Sc2TiFeO6 (Amm2)

This crystal was built from Bi2RuFeO6 (Cm; itself made from BiFeO3 by substitution) by replacing Ru by Ti, then replacing Bi by Sc.

We optimised the atoms and lattice with plane-wave r2SCAN in VASP, keeping the symmetry. For comparison we relaxed it with PBE (VASP) and the machine-learned potential MACE-MPA-0.

Computing times, on virtual CPUs of a shared server
Method | k-points | One run
r2SCAN (VASP) | 5×5×3 | not given
r2SCAN (GPAW) | 5×5×3 | 43 min on 8 CPUs
PBE (VASP) | 5×5×3 | not given
MACE-MPA-0 | n/a | under 1 s on 1 CPU
One run is the wall time to compute the 10-atom cell from scratch, at fixed geometry with those k-points, plus any analysis of its bands, orbitals and charges, which differs between methods.

The cell's proportions changed by 54% as it relaxed. The spins were started parallel, and another order may lie lower.

The crystal is orthorhombic (Amm2). Its primitive cell in extended XYZ format, in Å:
10
Lattice="0 -2.9334 4.5443 0 2.9334 4.5443 -6.1879 0 0" pbc="T T T"
O -2.925 1.362 3.682
O -2.925 -1.362 3.682
O -1.456 0 1.187
O -6.019 1.293 3.53
O -6.019 -1.293 3.53
O -4.394 0 1.187
Fe -6.019 0 8.939
Ti -2.925 0 0.098
Sc -1.349 0 3.195
Sc -4.501 0 3.195

Sc has 5 O at 2.01 to 2.14 Å; Ti has 4 O at 1.83 to 1.84 Å; Fe has 4 O at 1.85 to 2.10 Å.

Property | r2SCAN | PBE | MACE-MPA-0
Band gap (eV) | 1.08 | 0.63 | n/a
Formation energy (eV/atom) | −3.070 | −2.795 | n/a
Spin moment per atom (μB) | 0.40 | 0.40 | n/a
Volume per atom (Å³) | 16.50 | 16.77 | 17.11
Bulk modulus (GPa) | n/a | n/a | 96

In r2SCAN the valence edge is mainly Fe d; the conduction edge is mainly Fe d.

At 0 K, MACE-MPA-0 finds no imaginary vibration in a supercell of 80 atoms.